Relaxed structures: TiPt2S5Se

In TiPt2S5Se, one Se atom in 4 was replaced by P or I. All runs used one cell of 36 atoms, in which the atoms and the lattice relaxed.

TiPt2S5Se (P3m1), relaxed in r2SCAN+rVV10:
{"group": "P3m1", "cell": {"a": 3.528, "c": 16.352}, "sites": [["Pt", "1c", "2/3", "1/3", 0.0094], ["Pt", "1c", "2/3", "1/3", 0.3272], ["S", "1a", 0, 0, 0.2516], ["S", "1a", 0, 0, 0.578], ["S", "1a", 0, 0, 0.9333], ["S", "1b", "1/3", "2/3", 0.085], ["S", "1b", "1/3", "2/3", 0.4032], ["Se", "1b", "1/3", "2/3", 0.7541], ["Ti", "1c", "2/3", "1/3", 0.6582]]}

TiPt2S5Se (P3m1), relaxed in HSE06+D3(BJ):
{"group": "P3m1", "cell": {"a": 3.495, "c": 15.489}, "sites": [["Pt", "1c", "2/3", "1/3", 0.0114], ["Pt", "1c", "2/3", "1/3", 0.3246], ["S", "1a", 0, 0, 0.09], ["S", "1a", 0, 0, 0.4039], ["S", "1b", "1/3", "2/3", 0.2461], ["S", "1b", "1/3", "2/3", 0.5746], ["S", "1b", "1/3", "2/3", 0.9321], ["Se", "1a", 0, 0, 0.7586], ["Ti", "1c", "2/3", "1/3", 0.6587]]}

P substituting for Se in TiPt2S5Se (P3m1), 1 in 4, relaxed in r2SCAN+D3(BJ):
{"group": "P3m1", "cell": {"a": 7.058, "c": 15.768}, "sites": [["P", "1a", 0, 0, 0.2457], ["Pt", "1c", "2/3", "1/3", 0.6712], ["Pt", "1c", "2/3", "1/3", 0.9972], ["Pt", "3d", 0.1666, 0.3331, 0.9961], ["Pt", "3d", 0.1667, 0.3333, 0.6712], ["S", "1a", 0, 0, 0.5928], ["S", "1a", 0, 0, 0.9177], ["S", "1b", "1/3", "2/3", 0.0739], ["S", "1b", "1/3", "2/3", 0.4186], ["S", "1b", "1/3", "2/3", 0.7494], ["S", "3d", 0.0001, 0.5, 0.5926], ["S", "3d", 0.331, 0.1655, 0.075], ["S", "3d", 0.3334, 0.1667, 0.7493], ["S", "3d", 0.3356, 0.1678, 0.4208], ["S", "3d", 0.5005, 0.001, 0.9181], ["Se", "3d", 0.5004, 0.0009, 0.239], ["Ti", "1c", "2/3", "1/3", 0.3365], ["Ti", "3d", 0.1626, 0.3252, 0.3368]]}

P substituting for Se in TiPt2S5Se (P3m1), 1 in 4, relaxed in rVV10:
{"group": "P3m1", "cell": {"a": 7.187, "c": 15.787}, "sites": [["P", "1a", 0, 0, 0.2466], ["Pt", "1c", "2/3", "1/3", 0.6723], ["Pt", "1c", "2/3", "1/3", 0.9951], ["Pt", "3d", 0.1666, 0.3332, 0.9941], ["Pt", "3d", 0.1667, 0.3333, 0.6723], ["S", "1a", 0, 0, 0.5926], ["S", "1a", 0, 0, 0.9144], ["S", "1b", "1/3", "2/3", 0.0734], ["S", "1b", "1/3", "2/3", 0.4196], ["S", "1b", "1/3", "2/3", 0.7518], ["S", "3d", 0.0001, 0.5001, 0.5923], ["S", "3d", 0.331, 0.1655, 0.0745], ["S", "3d", 0.3334, 0.1667, 0.7517], ["S", "3d", 0.3362, 0.1681, 0.4222], ["S", "3d", 0.5005, 0.001, 0.9148], ["Se", "3d", 0.5003, 0.0006, 0.2387], ["Ti", "1c", "2/3", "1/3", 0.3374], ["Ti", "3d", 0.1618, 0.3236, 0.3383]]}

P substituting for Se in TiPt2S5Se (P3m1), 1 in 4, relaxed in r2SCAN+rVV10:
{"group": "P3m1", "cell": {"a": 7.064, "c": 15.857}, "sites": [["P", "1a", 0, 0, 0.2459], ["Pt", "1c", "2/3", "1/3", 0.671], ["Pt", "1c", "2/3", "1/3", 0.9975], ["Pt", "3d", 0.1666, 0.3332, 0.9964], ["Pt", "3d", 0.1667, 0.3333, 0.671], ["S", "1a", 0, 0, 0.593], ["S", "1a", 0, 0, 0.9183], ["S", "1b", "1/3", "2/3", 0.0739], ["S", "1b", "1/3", "2/3", 0.4182], ["S", "1b", "1/3", "2/3", 0.7489], ["S", "3d", 0.0001, 0.5, 0.5928], ["S", "3d", 0.331, 0.1655, 0.075], ["S", "3d", 0.3334, 0.1667, 0.7489], ["S", "3d", 0.3356, 0.1678, 0.4204], ["S", "3d", 0.5005, 0.001, 0.9187], ["Se", "3d", 0.5004, 0.0009, 0.2392], ["Ti", "1c", "2/3", "1/3", 0.3363], ["Ti", "3d", 0.1626, 0.3252, 0.3367]]}

I substituting for Se in TiPt2S5Se (P3m1), 1 in 4, relaxed in r2SCAN+D3(BJ):
{"group": "P3m1", "cell": {"a": 7.068, "c": 16.458}, "sites": [["I", "1a", 0, 0, 0.2351], ["Pt", "1c", "2/3", "1/3", 0.6737], ["Pt", "1c", "2/3", "1/3", 0.9844], ["Pt", "3d", 0.1666, 0.3333, 0.6736], ["Pt", "3d", 0.1668, 0.3336, 0.9855], ["S", "1a", 0, 0, 0.5983], ["S", "1a", 0, 0, 0.9108], ["S", "1b", "1/3", "2/3", 0.0613], ["S", "1b", "1/3", "2/3", 0.4314], ["S", "1b", "1/3", "2/3", 0.7482], ["S", "3d", 0.0012, 0.5006, 0.9104], ["S", "3d", 0.3296, 0.1648, 0.4258], ["S", "3d", 0.3332, 0.1666, 0.7482], ["S", "3d", 0.3356, 0.1678, 0.0602], ["S", "3d", 0.5001, 0.0002, 0.5985], ["Se", "3d", 0.0008, 0.5004, 0.2524], ["Ti", "1c", "2/3", "1/3", 0.3489], ["Ti", "3d", 0.1738, 0.3475, 0.3481]]}

I substituting for Se in TiPt2S5Se (P3m1), 1 in 4, relaxed in rVV10:
{"group": "P3m1", "cell": {"a": 7.2, "c": 16.352}, "sites": [["I", "1a", 0, 0, 0.233], ["Pt", "1c", "2/3", "1/3", 0.6744], ["Pt", "1c", "2/3", "1/3", 0.9842], ["Pt", "3d", 0.1666, 0.3333, 0.6742], ["Pt", "3d", 0.1668, 0.3337, 0.9856], ["S", "1a", 0, 0, 0.597], ["S", "1a", 0, 0, 0.9091], ["S", "1b", "1/3", "2/3", 0.0634], ["S", "1b", "1/3", "2/3", 0.4323], ["S", "1b", "1/3", "2/3", 0.7506], ["S", "3d", 0.0014, 0.5007, 0.9086], ["S", "3d", 0.3293, 0.1646, 0.4259], ["S", "3d", 0.3332, 0.1666, 0.7507], ["S", "3d", 0.3362, 0.1681, 0.062], ["S", "3d", 0.5001, 0.0002, 0.5973], ["Se", "3d", 0.0008, 0.5004, 0.2499], ["Ti", "1c", "2/3", "1/3", 0.3498], ["Ti", "3d", 0.1747, 0.3494, 0.3478]]}

I substituting for Se in TiPt2S5Se (P3m1), 1 in 4, relaxed in r2SCAN+rVV10:
{"group": "P3m1", "cell": {"a": 7.072, "c": 16.568}, "sites": [["I", "1a", 0, 0, 0.2354], ["Pt", "1c", "2/3", "1/3", 0.6735], ["Pt", "1c", "2/3", "1/3", 0.9846], ["Pt", "3d", 0.1667, 0.3333, 0.6734], ["Pt", "3d", 0.1668, 0.3336, 0.9857], ["S", "1a", 0, 0, 0.5985], ["S", "1a", 0, 0, 0.9114], ["S", "1b", "1/3", "2/3", 0.0611], ["S", "1b", "1/3", "2/3", 0.4309], ["S", "1b", "1/3", "2/3", 0.7477], ["S", "3d", 0.0012, 0.5006, 0.911], ["S", "3d", 0.3297, 0.1649, 0.4254], ["S", "3d", 0.3333, 0.1666, 0.7477], ["S", "3d", 0.3355, 0.1678, 0.0601], ["S", "3d", 0.5001, 0.0002, 0.5986], ["Se", "3d", 0.0009, 0.5005, 0.2527], ["Ti", "1c", "2/3", "1/3", 0.3487], ["Ti", "3d", 0.1736, 0.3473, 0.348]]}
